Relaxed structures: OsPAs

In OsPAs, one As atom in 8 was replaced by S, Ge or Te. All runs used one cell of 24 atoms, in which the atoms and the lattice relaxed.

S substituting for As in OsPAs (Pmn21), 1 in 8, relaxed in PBE:
24
Lattice="-6.0153 5.2917 0.0151 6.0153 5.2917 0.0151 0 -5.309 -6.0724" pbc="T T T"
P -1.481 -3.05 -5.261
P 1.504 -3.063 -5.219
P -1.526 2.242 -5.246
P 1.504 2.227 -5.248
As -3.005 -0.486 -3.813
As -0.002 -0.472 -3.812
As 3.009 -0.472 -3.812
As -0.003 4.806 -3.798
Os -1.509 1.41 -3.05
Os 1.504 1.401 -3.076
Os 4.516 1.41 -3.05
Os -4.511 1.379 -3.022
P -3.007 3.038 -2.211
P 0.002 3.042 -2.215
P 3.005 3.042 -2.215
P -0.001 8.329 -2.196
S 1.504 5.706 -0.756
As -4.511 5.767 -0.755
As -1.547 5.764 -0.757
As 4.555 5.764 -0.757
Os -3.027 3.854 -0.026
Os 0.041 3.918 -0.035
Os 2.967 3.918 -0.035
Os 0.02 9.146 -0.011

Ge substituting for As in OsPAs (Pmn21), 1 in 8, relaxed in PBE:
24
Lattice="-5.9823 5.3238 -0.0039 5.9823 5.3238 -0.0039 0 -5.3193 -6.0964" pbc="T T T"
P -1.5 -3.066 -5.279
P 1.496 -3.06 -5.309
P -1.491 2.258 -5.283
P 1.496 2.287 -5.28
As -2.996 -0.46 -3.831
As -0.003 -0.473 -3.834
As 2.994 -0.473 -3.834
As 0.004 4.864 -3.835
Os -4.487 1.448 -3.105
Os -1.494 1.431 -3.083
Os 1.496 1.429 -3.086
Os 4.485 1.431 -3.083
P -2.995 3.067 -2.232
P 0.001 3.066 -2.23
P 2.99 3.066 -2.23
P 0.004 8.39 -2.236
As -4.487 5.791 -0.786
As -1.456 5.793 -0.784
Ge 1.496 5.795 -0.808
As 4.447 5.793 -0.784
Os -2.992 3.903 -0.032
Os -0.02 3.874 -0.028
Os 3.011 3.874 -0.028
Os 0.001 9.227 -0.036

Te substituting for As in OsPAs (Pmn21), 1 in 8, relaxed in PBE:
24
Lattice="-6.0727 5.3381 -0.0131 6.0727 5.3381 -0.0131 0 -5.3231 -6.095" pbc="T T T"
P -1.545 -3.089 -5.285
P 1.518 -3.017 -5.318
P -1.492 2.249 -5.298
P 1.518 2.392 -5.193
As -0.008 4.884 -3.858
As -3.028 -0.454 -3.845
As -0.019 -0.47 -3.835
As 3.055 -0.47 -3.835
Os -1.517 1.432 -3.099
Os 1.518 1.442 -3.078
Os 4.553 1.432 -3.099
Os -4.555 1.467 -3.149
P -3.029 3.079 -2.256
P -0.008 8.417 -2.269
P -0.028 3.068 -2.239
P 3.065 3.068 -2.239
As -4.555 5.814 -0.795
As -1.564 5.801 -0.81
Te 1.518 5.801 -0.777
As 4.6 5.801 -0.81
Os 0.003 9.241 -0.05
Os -3.039 3.903 -0.037
Os -0.126 3.876 -0.037
Os 3.163 3.876 -0.037
